Relaxed structures: MgBi2O4

Hydrostatic pressure was applied to MgBi2O4. The atoms and the lattice relaxed at each pressure.

MgBi2O4 (C2/m), unstable to distortion according to a learned potential, relaxed in r2SCAN0+SOC:
{"group": "C2/m", "cell": {"a": 11.513, "b": 3.237, "c": 6.582, "beta": 124.62}, "sites": [["Bi", "4i", 0.1962, 0.5, 0.7181], ["Mg", "2a", 0, 0, 0], ["O", "4i", 0.1346, 0, 0.8944], ["O", "4i", 0.1515, 0.5, 0.2393]]}

MgBi2O4 (C2/m), at 1.5 GPa, relaxed in HSE06:
{"group": "C2/m", "cell": {"a": 11.313, "b": 3.257, "c": 6.468, "beta": 123.6}, "sites": [["Bi", "4i", 0.1934, 0.5, 0.6768], ["Mg", "2a", 0, 0, 0], ["O", "4i", 0.1314, 0, 0.3757], ["O", "4i", 0.1525, 0.5, 0.0595]]}

MgBi2O4 (C2/m), at 1.5 GPa, relaxed in PBEsol:
{"group": "C2/m", "cell": {"a": 10.936, "b": 3.268, "c": 6.359, "beta": 121.74}, "sites": [["Bi", "4i", 0.1878, 0.5, 0.6788], ["Mg", "2a", 0, 0, 0], ["O", "4i", 0.1261, 0, 0.3764], ["O", "4i", 0.1522, 0.5, 0.0558]]}

MgBi2O4 (C2/m), at 1.5 GPa, relaxed in r2SCAN:
{"group": "C2/m", "cell": {"a": 11.15, "b": 3.263, "c": 6.439, "beta": 122.88}, "sites": [["Bi", "4i", 0.1904, 0.5, 0.6772], ["Mg", "2a", 0, 0, 0], ["O", "4i", 0.1289, 0, 0.3755], ["O", "4i", 0.1519, 0.5, 0.0579]]}

MgBi2O4 (C2/m), at 1.5 GPa, relaxed in r2SCAN0+SOC:
{"group": "C2/m", "cell": {"a": 11.275, "b": 3.226, "c": 6.504, "beta": 124.04}, "sites": [["Bi", "4i", 0.193, 0.5, 0.6746], ["Mg", "2a", 0, 0, 0], ["O", "4i", 0.1327, 0, 0.3748], ["O", "4i", 0.1528, 0.5, 0.0634]]}

MgBi2O4 (C2/m), at 3 GPa, relaxed in HSE06:
{"group": "C2/m", "cell": {"a": 11.078, "b": 3.246, "c": 6.411, "beta": 122.88}, "sites": [["Bi", "4i", 0.1907, 0.5, 0.6769], ["Mg", "2a", 0, 0, 0], ["O", "4i", 0.1296, 0, 0.3756], ["O", "4i", 0.1534, 0.5, 0.0596]]}

MgBi2O4 (C2/m), at 3 GPa, relaxed in PBEsol:
{"group": "C2/m", "cell": {"a": 10.749, "b": 3.257, "c": 6.324, "beta": 121.2}, "sites": [["Bi", "4i", 0.1857, 0.5, 0.6789], ["Mg", "2a", 0, 0, 0], ["O", "4i", 0.1242, 0, 0.3761], ["O", "4i", 0.1527, 0.5, 0.0565]]}

MgBi2O4 (C2/m), at 3 GPa, relaxed in r2SCAN:
{"group": "C2/m", "cell": {"a": 10.955, "b": 3.253, "c": 6.394, "beta": 122.3}, "sites": [["Bi", "4i", 0.1882, 0.5, 0.6774], ["Mg", "2a", 0, 0, 0], ["O", "4i", 0.1272, 0, 0.3753], ["O", "4i", 0.1525, 0.5, 0.058]]}

MgBi2O4 (C2/m), at 3 GPa, relaxed in r2SCAN0+SOC:
{"group": "C2/m", "cell": {"a": 11.058, "b": 3.216, "c": 6.445, "beta": 123.34}, "sites": [["Bi", "4i", 0.1906, 0.5, 0.675], ["Mg", "2a", 0, 0, 0], ["O", "4i", 0.131, 0, 0.3747], ["O", "4i", 0.1536, 0.5, 0.063]]}

MgBi2O4 (C2/m), at 4.5 GPa, relaxed in HSE06:
{"group": "C2/m", "cell": {"a": 10.891, "b": 3.237, "c": 6.367, "beta": 122.31}, "sites": [["Bi", "4i", 0.1886, 0.5, 0.6771], ["Mg", "2a", 0, 0, 0], ["O", "4i", 0.1279, 0, 0.3754], ["O", "4i", 0.154, 0.5, 0.0597]]}

MgBi2O4 (C2/m), at 4.5 GPa, relaxed in PBEsol:
{"group": "C2/m", "cell": {"a": 10.59, "b": 3.247, "c": 6.294, "beta": 120.74}, "sites": [["Bi", "4i", 0.184, 0.5, 0.6791], ["Mg", "2a", 0, 0, 0], ["O", "4i", 0.1224, 0, 0.3757], ["O", "4i", 0.1532, 0.5, 0.0571]]}

MgBi2O4 (C2/m), at 4.5 GPa, relaxed in r2SCAN:
{"group": "C2/m", "cell": {"a": 10.794, "b": 3.243, "c": 6.357, "beta": 121.81}, "sites": [["Bi", "4i", 0.1864, 0.5, 0.6776], ["Mg", "2a", 0, 0, 0], ["O", "4i", 0.1256, 0, 0.3751], ["O", "4i", 0.1529, 0.5, 0.0582]]}

MgBi2O4 (C2/m), at 4.5 GPa, relaxed in r2SCAN0+SOC:
{"group": "C2/m", "cell": {"a": 10.884, "b": 3.207, "c": 6.4, "beta": 122.78}, "sites": [["Bi", "4i", 0.1887, 0.5, 0.6754], ["Mg", "2a", 0, 0, 0], ["O", "4i", 0.1296, 0, 0.3746], ["O", "4i", 0.1542, 0.5, 0.0628]]}

MgBi2O4 (C2/m), at 6 GPa, relaxed in HSE06:
{"group": "C2/m", "cell": {"a": 10.734, "b": 3.227, "c": 6.332, "beta": 121.83}, "sites": [["Bi", "4i", 0.1868, 0.5, 0.6773], ["Mg", "2a", 0, 0, 0], ["O", "4i", 0.1265, 0, 0.3753], ["O", "4i", 0.1544, 0.5, 0.0599]]}

MgBi2O4 (C2/m), at 6 GPa, relaxed in PBEsol:
{"group": "C2/m", "cell": {"a": 10.451, "b": 3.237, "c": 6.269, "beta": 120.32}, "sites": [["Bi", "4i", 0.1825, 0.5, 0.6793], ["Mg", "2a", 0, 0, 0], ["O", "4i", 0.1208, 0, 0.3753], ["O", "4i", 0.1535, 0.5, 0.0577]]}

MgBi2O4 (C2/m), at 6 GPa, relaxed in r2SCAN:
{"group": "C2/m", "cell": {"a": 10.655, "b": 3.234, "c": 6.327, "beta": 121.4}, "sites": [["Bi", "4i", 0.1849, 0.5, 0.6779], ["Mg", "2a", 0, 0, 0], ["O", "4i", 0.1242, 0, 0.3749], ["O", "4i", 0.1533, 0.5, 0.0584]]}

MgBi2O4 (C2/m), at 6 GPa, relaxed in r2SCAN0+SOC:
{"group": "C2/m", "cell": {"a": 10.737, "b": 3.198, "c": 6.363, "beta": 122.31}, "sites": [["Bi", "4i", 0.1872, 0.5, 0.6758], ["Mg", "2a", 0, 0, 0], ["O", "4i", 0.1283, 0, 0.3745], ["O", "4i", 0.1546, 0.5, 0.0628]]}
